Crystal record: K2ReI3Cl3 (Fmm2)

K2ReI3Cl3 was derived from K2ReBr6 (Fm-3m) by replacing Br by I, then replacing 50% of the I by Cl in an ordered pattern.

Method
GPAW relaxed the cell in PBE, with GPAW's PBE PAW data sets, plane waves to 500 eV, Gaussian smearing of 0.02 eV. That geometry also served for the hybrid HSE06 (VASP). A copy was also relaxed with the machine-learned potential SevenNet-0.

Computing times, on virtual CPUs of a shared server
Method | k-points | One run
PBE (GPAW) | 4×4×4 | 5.6 min on 2 CPUs
r2SCAN (VASP) | 4×4×4 | not given
HSE06 (VASP) | 2×2×2 | not given
SevenNet-0 | n/a | under 1 s on 1 CPU
One run is the wall time to compute the 9-atom cell from scratch, at fixed geometry with those k-points, plus any analysis of its bands, orbitals and charges, which differs between methods.

A machine-learned potential finds that this structure, once disturbed, distorts and gains at least 17 meV per atom. Spin-orbit coupling is left out of the properties listed below, though the crystal holds I and Re. The formation energy's elemental references include the I2 molecule. The spins were started parallel, and another order may lie lower.

Structure
data_K2ReI3Cl3
_symmetry_space_group_name_H-M 'Fmm2'
_symmetry_Int_Tables_number 42
_cell_length_a 10.359
_cell_length_b 11.22
_cell_length_c 11.098
_cell_angle_alpha 90
_cell_angle_beta 90
_cell_angle_gamma 90
loop_
_atom_site_label
_atom_site_fract_x
_atom_site_fract_y
_atom_site_fract_z
K1 0.25 0.25 0.2468
I1 0 0 0.76
I2 0 0.2459 0.0017
Cl1 0.2278 0 0.0072
Cl2 0 0 0.2216
Re1 0 0 0.007

Re has 3 Cl at 2.36 to 2.38 and 3 I at 2.74 to 2.76 Å.

Properties
Property | PBE | HSE06 | SevenNet-0
Band gap (eV) | 0.77 | 2.18 | n/a
Formation energy (eV/atom) | −1.032 | n/a | −1.071
Spin moment per atom (μB) | 0.33 | 0.33 | n/a
Volume per atom (Å³) | 35.83 | n/a | 35.93

In PBE the conduction edge is mainly Re d.

Stability
At 0 K, SevenNet-0 finds it unstable, with imaginary vibration at the zone centre (down to 41i cm⁻¹).